Relaxed structures: ZrN

In ZrN, every Zr atom was replaced by Cr or Sn. Each began in the structure of ZrN, and the atoms and the lattice relaxed within its symmetry.

ZrN (P-62m), relaxed in optB88-vdW (VASP):
{"group": "P-62m", "cell": {"a": 5.492, "c": 3.049}, "sites": [["N", "3f", 0, 0.3998, 0], ["Zr", "1a", 0, 0, 0], ["Zr", "2d", "1/3", "2/3", 0.5]]}

ZrN (P-62m), relaxed in r2SCAN-L (VASP):
{"group": "P-62m", "cell": {"a": 5.479, "c": 3.055}, "sites": [["N", "3f", 0, 0.4014, 0], ["Zr", "1a", 0, 0, 0], ["Zr", "2d", "1/3", "2/3", 0.5]]}

ZrN (P-62m), relaxed in r2SCAN+rVV10 (our DFT code):
{"group": "P-62m", "cell": {"a": 5.46, "c": 3.045}, "sites": [["N", "3f", 0, 0.4021, 0], ["Zr", "1a", 0, 0, 0], ["Zr", "2d", "1/3", "2/3", 0.5]]}

CrN (P-62m), spin-polarized, relaxed in r2SCAN (our DFT code):
{"group": "P-62m", "cell": {"a": 4.841, "c": 2.645}, "sites": [["Cr", "1a", 0, 0, 0], ["Cr", "2d", "1/3", "2/3", 0.5], ["N", "3f", 0, 0.3781, 0]]}

CrN (P-62m), spin-polarized, relaxed in PBEsol (our DFT code):
{"group": "P-62m", "cell": {"a": 4.783, "c": 2.601}, "sites": [["Cr", "1a", 0, 0, 0], ["Cr", "2d", "1/3", "2/3", 0.5], ["N", "3f", 0, 0.3809, 0]]}

CrN (P-62m), spin-polarized, relaxed in optB88-vdW (VASP):
{"group": "P-62m", "cell": {"a": 4.865, "c": 2.625}, "sites": [["Cr", "1a", 0, 0, 0], ["Cr", "2d", "1/3", "2/3", 0.5], ["N", "3f", 0, 0.3773, 0]]}

CrN (P-62m), spin-polarized, relaxed in r2SCAN-L (VASP):
{"group": "P-62m", "cell": {"a": 4.868, "c": 2.631}, "sites": [["Cr", "1a", 0, 0, 0], ["Cr", "2d", "1/3", "2/3", 0.5], ["N", "3f", 0, 0.3786, 0]]}

CrN (P-62m), spin-polarized, relaxed in HSE06 (our DFT code):
{"group": "P-62m", "cell": {"a": 4.818, "c": 2.639}, "sites": [["Cr", "1a", 0, 0, 0], ["Cr", "2d", "1/3", "2/3", 0.5], ["N", "3f", 0, 0.3789, 0]]}

SnN (P-62m), unstable to distortion according to a learned potential, relaxed in r2SCAN (our DFT code):
{"group": "P-62m", "cell": {"a": 5.713, "c": 3.037}, "sites": [["N", "3f", 0, 0.4018, 0], ["Sn", "1a", 0, 0, 0], ["Sn", "2d", "1/3", "2/3", 0.5]]}

SnN (P-62m), unstable to distortion according to a learned potential, relaxed in PBEsol (our DFT code):
{"group": "P-62m", "cell": {"a": 5.696, "c": 3.039}, "sites": [["N", "3f", 0, 0.401, 0], ["Sn", "1a", 0, 0, 0], ["Sn", "2d", "1/3", "2/3", 0.5]]}

SnN (P-62m), unstable to distortion according to a learned potential, relaxed in optB88-vdW (VASP):
{"group": "P-62m", "cell": {"a": 5.782, "c": 3.078}, "sites": [["N", "3f", 0, 0.4004, 0], ["Sn", "1a", 0, 0, 0], ["Sn", "2d", "1/3", "2/3", 0.5]]}

SnN (P-62m), unstable to distortion according to a learned potential, relaxed in r2SCAN-L (VASP):
{"group": "P-62m", "cell": {"a": 5.738, "c": 3.052}, "sites": [["N", "3f", 0, 0.4013, 0], ["Sn", "1a", 0, 0, 0], ["Sn", "2d", "1/3", "2/3", 0.5]]}

SnN (P-62m), unstable to distortion according to a learned potential, relaxed in r2SCAN+rVV10 (our DFT code):
{"group": "P-62m", "cell": {"a": 5.693, "c": 3.03}, "sites": [["N", "3f", 0, 0.402, 0], ["Sn", "1a", 0, 0, 0], ["Sn", "2d", "1/3", "2/3", 0.5]]}

SnN (P-62m), unstable to distortion according to a learned potential, relaxed in HSE06 (our DFT code):
{"group": "P-62m", "cell": {"a": 5.683, "c": 3.02}, "sites": [["N", "3f", 0, 0.4025, 0], ["Sn", "1a", 0, 0, 0], ["Sn", "2d", "1/3", "2/3", 0.5]]}

SnN (P-62m), unstable to distortion according to a learned potential, relaxed in LDA (SIESTA):
{"group": "P-62m", "cell": {"a": 5.711, "c": 3.051}, "sites": [["N", "3f", 0, 0.4003, 0], ["Sn", "1a", 0, 0, 0], ["Sn", "2d", "1/3", "2/3", 0.5]]}
